Relaxed structures: Ta4RhGa

In Ta4RhGa, a fraction x of the Ga atoms was replaced by Sn. Every composition used one cell of 12 atoms with 2 of these sites, and the atoms and the lattice relaxed.

Ta4RhGa (I422), relaxed in r2SCAN (our DFT code):
{"group": "I422", "cell": {"a": 6.333, "c": 5.057}, "sites": [["Ga", "2b", 0, 0, 0.5], ["Rh", "2a", 0, 0, 0], ["Ta", "8j", 0.1554, 0.3446, 0.75]]}

Ta8Rh2GaSn (P422), relaxed in PBEsol (our DFT code):
{"group": "P422", "cell": {"a": 6.336, "c": 5.161}, "sites": [["Ga", "1c", 0.5, 0.5, 0], ["Rh", "1a", 0, 0, 0], ["Rh", "1d", 0.5, 0.5, 0.5], ["Sn", "1b", 0, 0, 0.5], ["Ta", "8p", 0.1616, 0.354, 0.7616]]}

Ta8Rh2GaSn (P422), relaxed in optPBE-vdW (VASP):
{"group": "P422", "cell": {"a": 6.416, "c": 5.231}, "sites": [["Ga", "1c", 0.5, 0.5, 0], ["Rh", "1a", 0, 0, 0], ["Rh", "1d", 0.5, 0.5, 0.5], ["Sn", "1b", 0, 0, 0.5], ["Ta", "8p", 0.1613, 0.3547, 0.7624]]}

Ta8Rh2GaSn (P422), relaxed in r2SCAN+rVV10 (our DFT code):
{"group": "P422", "cell": {"a": 6.353, "c": 5.175}, "sites": [["Ga", "1c", 0.5, 0.5, 0], ["Rh", "1a", 0, 0, 0], ["Rh", "1d", 0.5, 0.5, 0.5], ["Sn", "1b", 0, 0, 0.5], ["Ta", "8p", 0.1619, 0.3535, 0.7616]]}

Ta8Rh2GaSn (P422), relaxed in HSE06 (our DFT code):
{"group": "P422", "cell": {"a": 6.371, "c": 5.179}, "sites": [["Ga", "1c", 0.5, 0.5, 0], ["Rh", "1a", 0, 0, 0], ["Rh", "1d", 0.5, 0.5, 0.5], ["Sn", "1b", 0, 0, 0.5], ["Ta", "8p", 0.1623, 0.3531, 0.7628]]}

Ta4RhSn (I422), relaxed in r2SCAN (our DFT code):
{"group": "I422", "cell": {"a": 6.445, "c": 5.252}, "sites": [["Rh", "2a", 0, 0, 0], ["Sn", "2b", 0, 0, 0.5], ["Ta", "8j", 0.1519, 0.3481, 0.75]]}

Ta4RhSn (I422), relaxed in optPBE-vdW (VASP):
{"group": "I422", "cell": {"a": 6.489, "c": 5.294}, "sites": [["Rh", "2a", 0, 0, 0], ["Sn", "2b", 0, 0, 0.5], ["Ta", "8j", 0.1507, 0.3493, 0.75]]}

Ta4RhSn (I422), relaxed in r2SCAN+rVV10 (our DFT code):
{"group": "I422", "cell": {"a": 6.426, "c": 5.237}, "sites": [["Rh", "2a", 0, 0, 0], ["Sn", "2b", 0, 0, 0.5], ["Ta", "8j", 0.152, 0.348, 0.75]]}

Ta4RhSn (I422), relaxed in HSE06 (our DFT code):
{"group": "I422", "cell": {"a": 6.443, "c": 5.233}, "sites": [["Rh", "2a", 0, 0, 0], ["Sn", "2b", 0, 0, 0.5], ["Ta", "8j", 0.1525, 0.3475, 0.75]]}
